Computed properties of MnNiS2O8 (P-3m1)

This crystal was derived from MnNiSe2O8 (P-3m1) by replacing Se by S.

Method
Our DFT code relaxed the cell in HSE06, with our DFT code's soft PAW datasets, plane waves to 420 eV, Gaussian smearing of 0.1 eV, and energies, forces and stresses corrected to twice the k-points along each axis by r2SCAN's change. A copy was also relaxed with r2SCAN (our DFT code).

Computing times, on virtual CPUs of a shared AMD EPYC server
Method | k-points | One run
HSE06 (our DFT code) | 4×4×3 | 59 s on 2 CPUs
r2SCAN (our DFT code) | 7×7×5 | 72 s on 1 CPU
MS2 (VASP) | 7×7×5 | not given
mTASK (VASP) | 7×7×5 | not given
HSE12s (our DFT code) | 4×4×3 | 62 s on 2 CPUs
PBEsol+DMFT (w2dynamics) | 8×8×6 | not given
One run is the wall time to compute the 12-atom cell from scratch, at fixed geometry with those k-points, plus any analysis of its bands, orbitals and charges, which differs between methods. Semilocal runs correct the energies, forces and stresses of HSE06 (our DFT code) and HSE12s (our DFT code) for a coarse k-mesh, and a single run's time leaves them out. DMFT's k-points and times are for primitive cells, which can have fewer atoms, and one run covers its bands and all the iterations of its loop.

The formation energy's elemental references include antiferromagnetic fcc Mn and the S8 molecule. The HSE06 k-mesh is coarse, which can put its gap about 0.05 eV off. Bulk MnNiS2O8 was computed with parallel spins. At its relaxed geometry under PBEsol, the lower of two antiparallel starts ends within 15 meV per magnetic atom, so the true order is left open.

Properties
Band gap (eV): HSE06 gives 5.02, r2SCAN gives 2.63
Formation energy (eV/atom): HSE06 gives −1.518, r2SCAN gives −1.481
Spin moment per atom (μB): HSE06 gives 0.58, r2SCAN gives 0.58
Volume per atom (Å³): HSE06 gives 11.62, r2SCAN gives 11.49

PBEsol in our DFT code disagrees on the band gap, giving 0.96 eV. The hybrid HSE12s in our DFT code disagrees on the band gap, giving 6.67 eV. LDA in the program VASP has no result, as its relaxation didn't settle in 14 steps. The Bethe-Salpeter method HSE06+BSE in the program VASP has no result, as its attraction between an electron and a hole came out nearly as large as the gap, or larger. Dynamical mean-field theory (PBEsol+DMFT in w2dynamics; U = 6.8 eV and J = 0.76 eV on Mn d; U = 8.9 eV and J = 0.93 eV on Ni d; a static U of 8 eV on O p and 3 eV on S p) describes the paramagnet at 600 K. Such results depend on U and J, and a gap is typically 0.6 eV off. The paramagnet is an insulator, whose states are 62% Mn and Ni d just below the gap and 92% just above. It has a gap of about 6.7 eV and unscreened d moments of up to 4.9 μB.

Stability
At 0 K, PBEsol in our DFT code finds no imaginary vibration at the zone centre, though the machine-learned potential MACE-MPA-0 finds it unstable, with imaginary vibration at the zone centre (down to 37i cm⁻¹).

Structure
data_MnNiS2O8
_symmetry_space_group_name_H-M 'P-3m1'
_symmetry_Int_Tables_number 164
_cell_length_a 5.074
_cell_length_b 5.074
_cell_length_c 6.258
_cell_angle_alpha 90
_cell_angle_beta 90
_cell_angle_gamma 120
loop_
_atom_site_label
_atom_site_fract_x
_atom_site_fract_y
_atom_site_fract_z
O1 0.6667 0.3333 0.474
O2 0.1737 0.3474 0.2193
Mn1 0 0 0.5
Ni1 0 0 0
S1 0.3333 0.6667 0.2954